Relaxed structures: Cd2Zn3S4Se

In Cd2Zn3S4Se, every Cd atom was replaced by Mg or Hg. Each began in the structure of Cd2Zn3S4Se, and the atoms and the lattice relaxed within its symmetry.

Cd2Zn3S4Se (Imm2), relaxed in r2SCAN (our DFT code):
{"group": "Imm2", "cell": {"a": 3.954, "b": 3.972, "c": 28.486}, "sites": [["Cd", "2b", 0, 0.5, 0.4979], ["Cd", "2b", 0, 0.5, 0.6978], ["S", "2a", 0, 0, 0.0533], ["S", "2a", 0, 0, 0.443], ["S", "2a", 0, 0, 0.6428], ["S", "2a", 0, 0, 0.8532], ["Se", "2a", 0, 0, 0.2581], ["Zn", "2b", 0, 0.5, 0.0979], ["Zn", "2b", 0, 0.5, 0.3079], ["Zn", "2b", 0, 0.5, 0.8981]]}

Cd2Zn3S4Se (Imm2), relaxed in PBEsol (our DFT code):
{"group": "Imm2", "cell": {"a": 3.927, "b": 3.945, "c": 28.248}, "sites": [["Cd", "2b", 0, 0.5, 0.498], ["Cd", "2b", 0, 0.5, 0.6976], ["S", "2a", 0, 0, 0.0532], ["S", "2a", 0, 0, 0.4432], ["S", "2a", 0, 0, 0.6428], ["S", "2a", 0, 0, 0.8533], ["Se", "2a", 0, 0, 0.2579], ["Zn", "2b", 0, 0.5, 0.0978], ["Zn", "2b", 0, 0.5, 0.3079], ["Zn", "2b", 0, 0.5, 0.8983]]}

Cd2Zn3S4Se (Imm2), relaxed in LDA (VASP):
{"group": "Imm2", "cell": {"a": 3.89, "b": 3.909, "c": 28.01}, "sites": [["Cd", "2b", 0, 0.5, 0.498], ["Cd", "2b", 0, 0.5, 0.6977], ["S", "2a", 0, 0, 0.0533], ["S", "2a", 0, 0, 0.443], ["S", "2a", 0, 0, 0.6427], ["S", "2a", 0, 0, 0.8533], ["Se", "2a", 0, 0, 0.258], ["Zn", "2b", 0, 0.5, 0.0978], ["Zn", "2b", 0, 0.5, 0.3079], ["Zn", "2b", 0, 0.5, 0.8982]]}

Cd2Zn3S4Se (Imm2), relaxed in r2SCAN+rVV10 (our DFT code):
{"group": "Imm2", "cell": {"a": 3.935, "b": 3.954, "c": 28.382}, "sites": [["Cd", "2b", 0, 0.5, 0.4979], ["Cd", "2b", 0, 0.5, 0.6978], ["S", "2a", 0, 0, 0.0533], ["S", "2a", 0, 0, 0.4429], ["S", "2a", 0, 0, 0.6428], ["S", "2a", 0, 0, 0.8532], ["Se", "2a", 0, 0, 0.2581], ["Zn", "2b", 0, 0.5, 0.0978], ["Zn", "2b", 0, 0.5, 0.308], ["Zn", "2b", 0, 0.5, 0.8981]]}

Cd2Zn3S4Se (Imm2), relaxed in rev-vdW-DF2 (CP2K):
{"group": "Imm2", "cell": {"a": 3.991, "b": 4.01, "c": 28.687}, "sites": [["Cd", "2a", 0, 0, 0.498], ["Cd", "2a", 0, 0, 0.6976], ["S", "2b", 0, 0.5, 0.0536], ["S", "2b", 0, 0.5, 0.4428], ["S", "2b", 0, 0.5, 0.6425], ["S", "2b", 0, 0.5, 0.8532], ["Se", "2b", 0, 0.5, 0.258], ["Zn", "2a", 0, 0, 0.0982], ["Zn", "2a", 0, 0, 0.3079], ["Zn", "2a", 0, 0, 0.8982]]}

Mg2Zn3S4Se (Imm2), relaxed in PBEsol (our DFT code):
{"group": "Imm2", "cell": {"a": 3.894, "b": 3.907, "c": 27.781}, "sites": [["Mg", "2a", 0, 0, 0.4986], ["Mg", "2a", 0, 0, 0.6968], ["S", "2b", 0, 0.5, 0.0512], ["S", "2b", 0, 0.5, 0.4465], ["S", "2b", 0, 0.5, 0.6444], ["S", "2b", 0, 0.5, 0.8534], ["Se", "2b", 0, 0.5, 0.255], ["Zn", "2a", 0, 0, 0.0976], ["Zn", "2a", 0, 0, 0.3068], ["Zn", "2a", 0, 0, 0.8998]]}

Mg2Zn3S4Se (Imm2), relaxed in r2SCAN+rVV10 (our DFT code):
{"group": "Imm2", "cell": {"a": 3.901, "b": 3.913, "c": 27.769}, "sites": [["Mg", "2a", 0, 0, 0.4987], ["Mg", "2a", 0, 0, 0.6968], ["S", "2b", 0, 0.5, 0.0509], ["S", "2b", 0, 0.5, 0.4469], ["S", "2b", 0, 0.5, 0.6448], ["S", "2b", 0, 0.5, 0.8533], ["Se", "2b", 0, 0.5, 0.2546], ["Zn", "2a", 0, 0, 0.0976], ["Zn", "2a", 0, 0, 0.3065], ["Zn", "2a", 0, 0, 0.8999]]}

Hg2Zn3S4Se (Imm2), relaxed in r2SCAN (our DFT code):
{"group": "Imm2", "cell": {"a": 3.958, "b": 3.979, "c": 28.661}, "sites": [["Hg", "2a", 0, 0, 0.4978], ["Hg", "2a", 0, 0, 0.6979], ["S", "2b", 0, 0.5, 0.054], ["S", "2b", 0, 0.5, 0.442], ["S", "2b", 0, 0.5, 0.6421], ["S", "2b", 0, 0.5, 0.8532], ["Se", "2b", 0, 0.5, 0.2591], ["Zn", "2a", 0, 0, 0.0979], ["Zn", "2a", 0, 0, 0.3083], ["Zn", "2a", 0, 0, 0.8978]]}

Hg2Zn3S4Se (Imm2), relaxed in LDA (VASP):
{"group": "Imm2", "cell": {"a": 3.9, "b": 3.921, "c": 28.173}, "sites": [["Hg", "2b", 0, 0.5, 0.4978], ["Hg", "2b", 0, 0.5, 0.6978], ["S", "2a", 0, 0, 0.054], ["S", "2a", 0, 0, 0.4419], ["S", "2a", 0, 0, 0.6419], ["S", "2a", 0, 0, 0.8533], ["Se", "2a", 0, 0, 0.2591], ["Zn", "2b", 0, 0.5, 0.0978], ["Zn", "2b", 0, 0.5, 0.3084], ["Zn", "2b", 0, 0.5, 0.8979]]}

Hg2Zn3S4Se (Imm2), relaxed in r2SCAN+rVV10 (our DFT code):
{"group": "Imm2", "cell": {"a": 3.938, "b": 3.959, "c": 28.546}, "sites": [["Hg", "2a", 0, 0, 0.4978], ["Hg", "2a", 0, 0, 0.6979], ["S", "2b", 0, 0.5, 0.054], ["S", "2b", 0, 0.5, 0.442], ["S", "2b", 0, 0.5, 0.6421], ["S", "2b", 0, 0.5, 0.8533], ["Se", "2b", 0, 0.5, 0.2591], ["Zn", "2a", 0, 0, 0.0979], ["Zn", "2a", 0, 0, 0.3083], ["Zn", "2a", 0, 0, 0.8978]]}

Hg2Zn3S4Se (Imm2), relaxed in rev-vdW-DF2 (CP2K):
{"group": "Imm2", "cell": {"a": 3.994, "b": 4.015, "c": 28.909}, "sites": [["Hg", "2b", 0, 0.5, 0.4979], ["Hg", "2b", 0, 0.5, 0.6976], ["S", "2a", 0, 0, 0.0543], ["S", "2a", 0, 0, 0.4418], ["S", "2a", 0, 0, 0.6417], ["S", "2a", 0, 0, 0.8533], ["Se", "2a", 0, 0, 0.2589], ["Zn", "2b", 0, 0.5, 0.0981], ["Zn", "2b", 0, 0.5, 0.3082], ["Zn", "2b", 0, 0.5, 0.8981]]}

Hg2Zn3S4Se (Imm2), held on the lattice of Cd2Zn3S4Se, relaxed in r2SCAN (our DFT code):
{"group": "Imm2", "cell": {"a": 3.954, "b": 3.972, "c": 28.487}, "sites": [["Hg", "2a", 0, 0, 0.4978], ["Hg", "2a", 0, 0, 0.6979], ["S", "2b", 0, 0.5, 0.054], ["S", "2b", 0, 0.5, 0.4419], ["S", "2b", 0, 0.5, 0.642], ["S", "2b", 0, 0.5, 0.8533], ["Se", "2b", 0, 0.5, 0.2591], ["Zn", "2a", 0, 0, 0.0979], ["Zn", "2a", 0, 0, 0.3083], ["Zn", "2a", 0, 0, 0.8978]]}

Hg2Zn3S4Se (Imm2), held on the lattice of Cd2Zn3S4Se, relaxed in PBEsol (our DFT code):
{"group": "Imm2", "cell": {"a": 3.927, "b": 3.945, "c": 28.248}, "sites": [["Hg", "2a", 0, 0, 0.4978], ["Hg", "2a", 0, 0, 0.6977], ["S", "2b", 0, 0.5, 0.0538], ["S", "2b", 0, 0.5, 0.4422], ["S", "2b", 0, 0.5, 0.6421], ["S", "2b", 0, 0.5, 0.8533], ["Se", "2b", 0, 0.5, 0.2589], ["Zn", "2a", 0, 0, 0.0978], ["Zn", "2a", 0, 0, 0.3083], ["Zn", "2a", 0, 0, 0.898]]}

Hg2Zn3S4Se (Imm2), held on the lattice of Cd2Zn3S4Se, relaxed in r2SCAN+rVV10 (our DFT code):
{"group": "Imm2", "cell": {"a": 3.935, "b": 3.954, "c": 28.381}, "sites": [["Hg", "2b", 0, 0.5, 0.4978], ["Hg", "2b", 0, 0.5, 0.6979], ["S", "2a", 0, 0, 0.054], ["S", "2a", 0, 0, 0.4419], ["S", "2a", 0, 0, 0.642], ["S", "2a", 0, 0, 0.8533], ["Se", "2a", 0, 0, 0.2591], ["Zn", "2b", 0, 0.5, 0.0978], ["Zn", "2b", 0, 0.5, 0.3084], ["Zn", "2b", 0, 0.5, 0.8978]]}

Hg2Zn3S4Se (Imm2), held on the lattice of Cd2Zn3S4Se, relaxed in rev-vdW-DF2 (CP2K):
{"group": "Imm2", "cell": {"a": 3.991, "b": 4.01, "c": 28.69}, "sites": [["Hg", "2a", 0, 0, 0.4979], ["Hg", "2a", 0, 0, 0.6976], ["S", "2b", 0, 0.5, 0.0543], ["S", "2b", 0, 0.5, 0.4418], ["S", "2b", 0, 0.5, 0.6417], ["S", "2b", 0, 0.5, 0.8533], ["Se", "2b", 0, 0.5, 0.2589], ["Zn", "2a", 0, 0, 0.0981], ["Zn", "2a", 0, 0, 0.3082], ["Zn", "2a", 0, 0, 0.8981]]}
